Relaxed structures: VNi5In

One point defect at a time was put into VNi5In: In-on-V antisite; Ni vacancy (12-fold site); V-on-Ni antisite (10-fold site). The perfect cell has 28 atoms. Its lattice was held, and the atoms relaxed.

VNi5In (P4/mmm), relaxed in r2SCAN:
{"group": "P4/mmm", "cell": {"a": 3.516, "c": 7.329}, "sites": [["In", "1d", 0.5, 0.5, 0.5], ["Ni", "1c", 0.5, 0.5, 0], ["Ni", "4i", 0, 0.5, 0.2308], ["V", "1a", 0, 0, 0]]}

VNi5In (P4/mmm), relaxed in PBEsol:
{"group": "P4/mmm", "cell": {"a": 3.501, "c": 7.311}, "sites": [["In", "1d", 0.5, 0.5, 0.5], ["Ni", "1c", 0.5, 0.5, 0], ["Ni", "4i", 0, 0.5, 0.2313], ["V", "1a", 0, 0, 0]]}

A neutral In-on-V antisite in VNi5In (P4/mmm), 28-atom cell, relaxed in r2SCAN:
{"group": "I4/mmm", "cell": {"a": 7.032, "c": 14.658}, "sites": [["In", "2a", 0, 0, 0], ["In", "8f", 0.25, 0.25, 0.25], ["Ni", "8h", 0.2431, 0.2431, 0.5], ["Ni", "16n", 0, 0.2487, 0.3829], ["Ni", "16n", 0, 0.2605, 0.1195], ["V", "2b", 0, 0, 0.5], ["V", "4c", 0, 0.5, 0]]}

A neutral In-on-V antisite in VNi5In (P4/mmm), 28-atom cell, relaxed in PBEsol:
{"group": "I4/mmm", "cell": {"a": 7.002, "c": 14.622}, "sites": [["In", "2a", 0, 0, 0], ["In", "8f", 0.25, 0.25, 0.25], ["Ni", "8h", 0.2431, 0.2431, 0.5], ["Ni", "16n", 0, 0.2487, 0.3829], ["Ni", "16n", 0, 0.2601, 0.1198], ["V", "2b", 0, 0, 0.5], ["V", "4c", 0, 0.5, 0]]}

A neutral Ni vacancy (12-fold site) in VNi5In (P4/mmm), 28-atom cell, relaxed in r2SCAN:
{"group": "I4/mmm", "cell": {"a": 7.032, "c": 14.658}, "sites": [["In", "4d", 0, 0.5, 0.25], ["In", "4e", 0, 0, 0.2496], ["Ni", "2a", 0, 0, 0], ["Ni", "4c", 0, 0.5, 0], ["Ni", "16n", 0, 0.2459, 0.3866], ["Ni", "16n", 0, 0.2505, 0.1147], ["V", "8h", 0.2457, 0.2457, 0.5]]}

A neutral Ni vacancy (12-fold site) in VNi5In (P4/mmm), 28-atom cell, relaxed in PBEsol:
{"group": "I4/mmm", "cell": {"a": 7.002, "c": 14.622}, "sites": [["In", "4d", 0, 0.5, 0.25], ["In", "4e", 0, 0, 0.2497], ["Ni", "2a", 0, 0, 0], ["Ni", "4c", 0, 0.5, 0], ["Ni", "16n", 0, 0.2459, 0.3864], ["Ni", "16n", 0, 0.2505, 0.115], ["V", "8h", 0.2457, 0.2457, 0.5]]}

A neutral V-on-Ni antisite (10-fold site) in VNi5In (P4/mmm), 28-atom cell, spin-polarized, relaxed in r2SCAN:
28
Lattice="0 7.032 0 -7.032 0 0 3.516 3.516 7.3292" pbc="T T T"
Ni -5.243 5.274 0.008
Ni -1.789 5.274 0.008
Ni -3.516 1.758 1.647
Ni -5.255 3.52 1.698
Ni -1.777 3.52 1.698
Ni -3.516 5.274 1.7
Ni 0 5.274 1.686
Ni -5.255 7.028 1.698
Ni -1.777 7.028 1.698
V 0 1.758 1.797
In -5.276 5.274 3.657
In -1.756 5.274 3.657
In -5.102 8.79 3.726
In -1.93 8.79 3.726
Ni -1.761 3.517 5.632
Ni 1.761 3.517 5.632
Ni -3.516 5.274 5.619
Ni 0 5.274 5.604
Ni -1.761 7.03 5.632
Ni 1.761 7.03 5.632
Ni 0 8.79 5.57
Ni -3.516 8.79 5.714
V -3.516 3.522 7.315
V 0 3.508 7.301
Ni -1.749 5.274 7.297
Ni 1.749 5.274 7.297
V -3.516 7.025 7.315
V 0 7.039 7.301

A neutral V-on-Ni antisite (10-fold site) in VNi5In (P4/mmm), 28-atom cell, spin-polarized, relaxed in PBEsol:
28
Lattice="0 7.0017 0 -7.0017 0 0 3.5009 3.5009 7.3112" pbc="T T T"
Ni -5.215 5.251 0.008
Ni -1.787 5.251 0.008
Ni -3.501 1.75 1.651
Ni -5.256 3.497 1.696
Ni -1.746 3.497 1.696
Ni -3.501 5.251 1.703
Ni 0 5.251 1.682
Ni -5.256 7.005 1.696
Ni -1.746 7.005 1.696
V 0 1.75 1.793
In -1.743 5.251 3.646
In 1.743 5.251 3.646
In -5.095 8.752 3.716
In -1.907 8.752 3.716
Ni -1.752 3.503 5.616
Ni 1.752 3.503 5.616
Ni -3.501 5.251 5.59
Ni 0 5.251 5.599
Ni -1.752 7 5.616
Ni 1.752 7 5.616
Ni 0 8.752 5.561
Ni -3.501 8.752 5.695
V -3.501 3.5 7.285
V 0 3.499 7.289
Ni -1.756 5.251 7.284
Ni 1.756 5.251 7.284
V -3.501 7.003 7.285
V 0 7.004 7.289
